Relaxed structures: P2O3

In P2O3, every P atom was replaced by As or Sb. Each began in the structure of P2O3, and the atoms and the lattice relaxed within its symmetry.

P2O3 (P21/m), relaxed in r2SCAN+D3(BJ) (VASP):
{"group": "P2_1/m", "cell": {"a": 6.17, "b": 7.673, "c": 6.578, "beta": 109.65}, "sites": [["O", "2e", 0.0377, 0.75, 0.5536], ["O", "2e", 0.331, 0.25, 0.9913], ["O", "4f", 0.0246, 0.5858, 0.2192], ["O", "4f", 0.3199, 0.0857, 0.6573], ["P", "2e", 0.1621, 0.75, 0.3686], ["P", "2e", 0.2427, 0.25, 0.4863], ["P", "4f", 0.2578, 0.0586, 0.8794]]}

P2O3 (P21/m), relaxed in rev-vdW-DF2 (VASP):
{"group": "P2_1/m", "cell": {"a": 6.186, "b": 7.687, "c": 6.641, "beta": 108.42}, "sites": [["O", "2e", 0.0355, 0.75, 0.5558], ["O", "2e", 0.3221, 0.25, 0.9871], ["O", "4f", 0.0317, 0.5842, 0.2229], ["O", "4f", 0.3203, 0.0841, 0.6548], ["P", "2e", 0.1662, 0.75, 0.3722], ["P", "2e", 0.2465, 0.25, 0.4841], ["P", "4f", 0.2508, 0.0565, 0.8751]]}

As2O3 (P21/m), relaxed in r2SCAN+D3(BJ) (VASP):
{"group": "P2_1/m", "cell": {"a": 6.43, "b": 7.534, "c": 6.765, "beta": 106.51}, "sites": [["As", "2e", 0.1915, 0.75, 0.3865], ["As", "2e", 0.2445, 0.25, 0.4586], ["As", "4f", 0.2355, 0.035, 0.872], ["O", "2e", 0.0455, 0.75, 0.5766], ["O", "2e", 0.3059, 0.25, 0.987], ["O", "4f", 0.0538, 0.5693, 0.2261], ["O", "4f", 0.3168, 0.069, 0.641]]}

As2O3 (P21/m), relaxed in rev-vdW-DF2 (VASP):
{"group": "P2_1/m", "cell": {"a": 6.443, "b": 7.52, "c": 6.762, "beta": 106.32}, "sites": [["As", "2e", 0.1987, 0.75, 0.3918], ["As", "2e", 0.2457, 0.25, 0.4534], ["As", "4f", 0.2323, 0.0313, 0.8728], ["O", "2e", 0.0488, 0.75, 0.584], ["O", "2e", 0.3043, 0.25, 0.9913], ["O", "4f", 0.0614, 0.5666, 0.2259], ["O", "4f", 0.3195, 0.0659, 0.6398]]}

Sb2O3 (P21/m), relaxed in r2SCAN+D3(BJ) (VASP):
{"group": "P2_1/m", "cell": {"a": 6.916, "b": 7.553, "c": 6.973, "beta": 106.53}, "sites": [["O", "2e", 0.0579, 0.75, 0.5992], ["O", "2e", 0.2981, 0.25, 0.9805], ["O", "4f", 0.0635, 0.5581, 0.2266], ["O", "4f", 0.3038, 0.0544, 0.6239], ["Sb", "2e", 0.2176, 0.75, 0.4039], ["Sb", "2e", 0.2375, 0.25, 0.423], ["Sb", "4f", 0.2301, 0.0095, 0.8744]]}

Sb2O3 (P21/m), relaxed in rev-vdW-DF2 (VASP):
{"group": "P2_1/m", "cell": {"a": 6.918, "b": 7.552, "c": 6.969, "beta": 106.18}, "sites": [["O", "2e", 0.0591, 0.75, 0.6047], ["O", "2e", 0.2973, 0.25, 0.9867], ["O", "4f", 0.0699, 0.5559, 0.2238], ["O", "4f", 0.3084, 0.0516, 0.6243], ["Sb", "2e", 0.2231, 0.75, 0.4075], ["Sb", "2e", 0.2406, 0.25, 0.4195], ["Sb", "4f", 0.2279, 0.0067, 0.8765]]}
